Magnetic moments of Nd3Ni6Al2 (Im-3m)

The starting structure is that of Y3Ni6Al2 (Im-3m), with Y replaced by Nd.

Method
VASP relaxed the atoms and the lattice in PBE, with PBE PAW potentials (Al, Ni_pv, Nd_3), a 520 eV cutoff, Gaussian smearing of 0.1 eV and 4×4×4 k-points along the computed cell's own vectors. The spins are collinear and spin–orbit coupling is left out, so no moment has an orbital part. An atom's moment is the part within a sphere round it, so the atoms' moments needn't add up to the cell's.

Computing times, on virtual CPUs of a shared Intel Xeon server
Method | k-points | Work | Runs | Total CPU time
PBE (VASP) | 4×4×4 | 1 cell of 22 atoms, relaxed | 4 | 4.9 h
A total includes any relaxation, mostly from another method's geometry, and further runs for band edges, spin states, other properties or references, whose cells and meshes can differ.

The 4f electrons of Nd are frozen in the core, as in Nd³⁺, so no computed moment includes theirs. By Hund's rules the free ion has 3.27 μB, from spin and orbit together, and a crystal's field can lower that. The PBE formation energy is against the pure elements, each relaxed by the same method, and has no fitted corrections. In a test on known compounds, such values lay typically 0.05 eV per atom from measured enthalpies, and over 0.18 in one case of ten. It doesn't show whether the crystal is stable against other compounds.

Results
Property | Method and value
Net spin moment of the 22-atom cell, without the 4f electrons of Nd | PBE gives 0.00 μB
Formation energy | PBE gives −0.454 eV/atom
Volume | PBE gives 16.96 Å³ per atom

In PBE the state given has no atom with a moment of 0.1 μB or more, and no gap or one of under 0.1 eV. Its spins started with sizes of 1.5 μB on Ni. The crystal was first relaxed from a start with parallel spins, and two other patterns of signs were then tried at that geometry. Both ended with much the same moments as the first. An order that wasn't tried may lie lower. The relaxation kept the symmetry of the atoms and their starting spins. Any distortions of under 0.02 Å were then averaged out.

Structure
The crystal is cubic (Im-3m). Its 22-atom cell in extended XYZ format, in Å:
22
Lattice="-4.535 4.535 4.535 4.535 -4.535 4.535 4.535 4.535 -4.535" pbc="T T T"
Al 2.267 2.267 2.267
Al 2.267 -2.267 2.267
Al -2.267 2.267 2.267
Al 2.267 2.267 -2.267
Ni 1.511 1.511 4.535
Ni 1.511 4.535 1.511
Ni 3.024 0 3.024
Ni 1.511 4.535 -1.511
Ni 0 3.024 3.024
Ni 1.511 -1.511 4.535
Ni 4.535 1.511 -1.511
Ni -1.511 4.535 1.511
Ni 4.535 1.511 1.511
Ni 3.024 3.024 0
Ni 4.535 -1.511 1.511
Ni -1.511 1.511 4.535
Nd 0 0 6.427
Nd 0 6.427 0
Nd 0 0 2.643
Nd 6.427 0 0
Nd 0 2.643 0
Nd 2.643 0 0

Spin moments in μB, without the 4f electrons of Nd, in the same order of atoms:
PBE: 0.00 0.00 0.00 0.00 0.00 0.00 0.00 0.00 0.00 0.00 0.00 0.00 0.00 0.00 0.00 0.00 0.00 0.00 0.00 0.00 0.00 0.00